Computed properties of GeGaInTe4 (I-4m2)

This crystal was modelled from GeBiSbSe4 (I-4m2; itself made from GeSb2Te4 by substitution) by replacing Se by Te, then replacing Sb by In, then replacing Bi by Ga.

Method
The geometry is from PBEsol (GPAW, 550 eV cutoff) under symmetry constraints. Values from the machine-learned potential MACE-MPA-0 follow a separate relaxation.

Computing times, on virtual CPUs of a shared server
Method | k-points | One run
PBEsol (GPAW) | 9×9×9 | 3.1 min on 4 CPUs
MACE-MPA-0 | n/a | under 1 s on 1 CPU
One run is the wall time to compute the 7-atom cell from scratch, at fixed geometry with those k-points, plus any analysis of its bands, orbitals and charges, which differs between methods.

A machine-learned potential finds that this structure, once disturbed, distorts and gains at least 124 meV per atom. The density of states is a broadened average over interpolated bands, and can be 20% or more from the value at the Fermi level itself.

Structure
The crystal is tetragonal (I-4m2). Its primitive cell in extended XYZ format, in Å:
7
Lattice="-2.9242 2.9242 5.7616 2.9242 -2.9242 5.7616 2.9242 2.9242 -5.7616" pbc="T T T"
Ge 0 0 0
Te 2.924 0 5.659
Te 0 0 2.838
Te 2.924 0 0.103
Te 0 0 8.685
In 0 0 5.762
Ga 2.924 0 2.881

Properties
Property | PBEsol | MACE-MPA-0
Formation energy (eV/atom) | −0.083 | −0.103
Volume per atom (Å³) | 28.15 | 30.07
Density of states at E_F (states/eV per atom) | 0.52 | n/a

It has no band gap in PBEsol, and the states at the Fermi level are mainly Te p.

Stability
At 0 K, MACE-MPA-0 finds it unstable, with imaginary vibration at the zone centre (down to 83i cm⁻¹).